Orthorhombic CsRbPdBr5F from first principles

CsRbPdBr5F was built from Cs2PdCl6 (Fm-3m) by replacing 50% of the Cs by Rb in an ordered pattern, then replacing 83.3% of the Cl by Br in an ordered pattern, then replacing Cl by F.

How was it computed?
The geometry is from r2SCAN (VASP, 520 eV cutoff) under symmetry constraints. Single-point runs followed with the hybrid HSE06@PBE (GPAW) and LDA (VASP). Values from PBEsol (GPAW) follow a separate relaxation.

Computing times, on virtual CPUs of a shared AMD EPYC server
Method | k-points | One run
r2SCAN (VASP) | 4×4×4 | not given
r2SCAN (GPAW) | 4×4×4 | 14 min on 8 CPUs
PBEsol (GPAW) | 4×4×4 | 3.5 min on 2 CPUs
LDA (VASP) | 4×4×4 | not given
rSCAN (GPAW) | 4×4×4 | 8.2 min on 6 CPUs
HSE06@PBE (GPAW) | 2×2×2 | 1.7 min on 2 CPUs
One run is the wall time to compute the 9-atom cell from scratch, at fixed geometry with those k-points, plus any analysis of its bands, orbitals and charges, which differs between methods.

The formation energy's elemental references include the Br2 molecule.

Where are the atoms?
The crystal is orthorhombic (Imm2). Its primitive cell in POSCAR format:
CsRbPdBr5F
1.0
0.0547 5.2212 5.2814
5.2212 0.0547 5.2814
5.2759 5.2759 0
Br F Pd Rb Cs
5 1 1 1 1
Direct
0.7668 0.2459 0.2298
0.2459 0.7668 0.7575
0.2459 0.7668 0.2298
0.7668 0.2459 0.7575
0.7715 0.7715 0.2285
0.191 0.191 0.809
0.0033 0.0033 0.9967
0.2525 0.2525 0.2475
0.7562 0.7562 0.7438

Pd has 5 Br at 2.45 to 2.48 and 1 F at 1.98 Å.

What does the calculation predict?
Band gap (eV): r2SCAN gives 0.82, HSE06@PBE gives 1.59, PBEsol gives 0.53, LDA gives 0.53
Formation energy (eV/atom): r2SCAN gives −1.439, PBEsol gives −1.299
Volume per atom (Å³): r2SCAN gives 31.99, PBEsol gives 30.60
Harmonic-mean electron mass (m_e): r2SCAN gives 0.712, PBEsol gives 0.618, LDA gives 0.646

In r2SCAN the gap is indirect; the valence edge is mainly Br p; the conduction edge is mainly Pd d and Br p. The machine-learned potential SevenNet-0 has no result, as it relaxes the crystal to another structure.